Relaxed structures: GeSiC2

Biaxial strain was applied to GeSiC2 in the (11-20) plane. Positive strain is tensile. Indices refer to the conventional cell of the ordered crystal (R3m). On the cubic axes of the simpler crystal in which Si and Ge aren't told apart, (11-20) is of the type {110}. The atoms and the rest of the lattice relaxed, so that the only stress is the imposed one.

GeSiC2 (R3m), -1% biaxial strain in the (11-20) plane, relaxed in PBEsol (VASP):
{"group": "Cm", "cell": {"a": 5.41, "b": 3.166, "c": 5.412, "beta": 109.46}, "sites": [["C", "2a", 0.3723, 0, 0.115], ["C", "2a", 0.3784, 0.5, 0.6343], ["Ge", "2a", 0.4996, 0, 0.5013], ["Si", "2a", 0.4996, 0.5, 0.9994]]}

GeSiC2 (R3m), -0.5% biaxial strain in the (11-20) plane, relaxed in PBEsol (VASP):
{"group": "Cm", "cell": {"a": 5.437, "b": 3.16, "c": 5.439, "beta": 109.46}, "sites": [["C", "2a", 0.372, 0, 0.1151], ["C", "2a", 0.3783, 0.5, 0.6345], ["Ge", "2a", 0.5, 0, 0.5012], ["Si", "2a", 0.4997, 0.5, 0.9992]]}

GeSiC2 (R3m), +0.5% biaxial strain in the (11-20) plane, relaxed in PBEsol (VASP):
{"group": "Cm", "cell": {"a": 5.492, "b": 3.15, "c": 5.494, "beta": 109.46}, "sites": [["C", "2a", 0.1218, 0, 0.365], ["C", "2a", 0.1285, 0.5, 0.8846], ["Ge", "2a", 0.4993, 0, 0.4991], ["Si", "2a", 0.0003, 0, 0.0013]]}

GeSiC2 (R3m), +1% biaxial strain in the (11-20) plane, relaxed in PBEsol (VASP):
{"group": "Cm", "cell": {"a": 5.519, "b": 3.145, "c": 5.521, "beta": 109.46}, "sites": [["C", "2a", 0.1219, 0, 0.3648], ["C", "2a", 0.1287, 0.5, 0.8845], ["Ge", "2a", 0.499, 0, 0.4992], ["Si", "2a", 0.0004, 0, 0.0014]]}

GeSiC2 (R3m), +1% biaxial strain in the (11-20) plane, other dimensions held, relaxed in PBEsol (VASP):
{"group": "Cm", "cell": {"a": 5.519, "b": 3.155, "c": 5.521, "beta": 109.46}, "sites": [["C", "2a", 0.1219, 0, 0.3649], ["C", "2a", 0.1286, 0.5, 0.8846], ["Ge", "2a", 0.4992, 0, 0.4991], ["Si", "2a", 0.0004, 0, 0.0014]]}
